Relaxed structures: In2PAs

Films of In2PAs with (001) faces were cut to different thicknesses. Each has the bulk's composition, and bare surfaces. The in-plane lattice was held at the bulk's, and all atoms relaxed.

In2PAs (P213), relaxed in r2SCAN (VASP):
{"group": "P2_13", "cell": {"a": 7.35}, "sites": [["As", "4a", 0.1421, 0.3579, 0.6421], ["In", "4a", 0.1529, 0.8471, 0.3471], ["In", "4a", 0.1621, 0.6621, 0.8379], ["P", "4a", 0.1392, 0.1392, 0.1392]]}

The (001) surface of In2PAs (P213), 3.7 Å film, relaxed in r2SCAN (VASP):
8
Lattice="7.3499 0 0 0 7.3499 0 0 0 14.6856" pbc="T T F"
As 6.597 4.804 6.072
P 4.427 1.128 6.249
In 6.443 2.371 7.062
In 4.555 6.078 7.051
In 2.795 2.403 7.635
In 0.906 6.046 7.624
P 2.923 4.803 8.437
As 0.753 1.129 8.614

The (001) surface of In2PAs (P213), 3.7 Å film, relaxed in PBE (GPAW):
8
Lattice="7.4046 0 0 0 7.4046 0 0 0 14.6856" pbc="T T F"
As 6.647 4.841 6.04
P 4.458 1.138 6.224
In 4.586 6.123 7.048
In 6.491 2.387 7.062
In 2.818 2.421 7.638
In 0.914 6.089 7.624
P 2.947 4.84 8.462
As 0.758 1.138 8.646

The (001) surface of In2PAs (P213), 7.4 Å film, relaxed in r2SCAN (VASP) (doubtful: the cells may differ in a second way, such as a distortion that only some of them made, so their differences needn't come from the stated change):
16
Lattice="7.3499 0 0 0 7.3499 0 0 0 18.3951" pbc="T T F"
As 6.752 5.078 5.835
P 4.258 1.377 5.928
In 6.33 2.615 6.586
In 4.628 6.345 6.659
In 3.102 2.429 7.937
In 0.621 6.008 7.982
As 0.705 1.354 8.085
P 3.004 5.049 8.117
As 4.379 2.321 10.31
P 6.679 5.976 10.278
In 4.296 5.017 10.413
In 6.777 1.246 10.458
In 0.953 4.68 11.736
In 2.655 1.06 11.809
P 0.583 2.298 12.468
As 3.077 5.947 12.56

The (001) surface of In2PAs (P213), 7.4 Å film, relaxed in PBE (GPAW) (doubtful: the cells may differ in a second way, such as a distortion that only some of them made, so their differences needn't come from the stated change):
16
Lattice="7.4046 0 0 0 7.4046 0 0 0 18.3951" pbc="T T F"
As 6.809 5.107 5.789
P 4.278 1.377 5.884
In 6.371 2.619 6.551
In 4.663 6.38 6.63
In 3.135 2.438 7.926
In 0.622 6.038 7.972
As 0.709 1.352 8.072
P 3.03 5.075 8.109
As 4.412 2.35 10.323
P 6.732 6.031 10.286
In 4.325 5.069 10.423
In 6.837 1.265 10.469
In 2.669 1.083 11.845
In 0.961 4.727 11.765
P 0.576 2.326 12.511
As 3.107 6 12.606

The (001) surface of In2PAs (P213), 11.1 Å film, relaxed in r2SCAN (VASP):
24
Lattice="7.3499 0 0 0 7.3499 0 0 0 22.1046" pbc="T T F"
As 6.182 4.745 6.21
P 4.728 1.013 6.373
In 2.957 2.445 7.344
In 0.773 6.032 7.262
In 6.221 2.579 7.715
In 4.793 6.284 7.882
As 0.98 1.09 8.289
P 2.673 4.791 8.315
As 4.722 2.614 10.092
P 6.331 6.28 10.131
In 1.117 4.768 10.528
In 2.514 1.141 10.557
In 4.836 4.816 11.548
In 6.233 1.093 11.577
P 1.019 2.605 11.973
As 2.628 6.289 12.013
P 4.677 1.116 13.789
As 6.37 4.765 13.816
In 2.557 2.609 14.223
In 1.129 6.254 14.389
In 6.577 2.357 14.842
In 4.393 6.12 14.76
P 2.622 4.688 15.732
As 1.168 1.07 15.895

The (001) surface of In2PAs (P213), 11.1 Å film, relaxed in PBE (GPAW):
24
Lattice="7.4046 0 0 0 7.4046 0 0 0 22.1046" pbc="T T F"
As 6.23 4.792 6.137
P 4.744 1.014 6.315
In 2.956 2.435 7.334
In 0.788 6.05 7.251
In 6.257 2.601 7.646
In 4.831 6.33 7.843
As 0.954 1.083 8.3
P 2.71 4.811 8.319
As 4.747 2.655 10.054
P 6.395 6.345 10.098
In 1.136 4.82 10.546
In 2.525 1.172 10.577
In 4.879 4.874 11.528
In 6.269 1.117 11.559
P 1.01 2.643 12.007
As 2.657 6.357 12.05
P 4.694 1.109 13.785
As 6.45 4.785 13.805
In 2.574 2.628 14.262
In 1.148 6.303 14.458
In 4.449 6.138 14.77
In 6.617 2.348 14.853
P 2.661 4.716 15.79
As 1.174 1.089 15.967
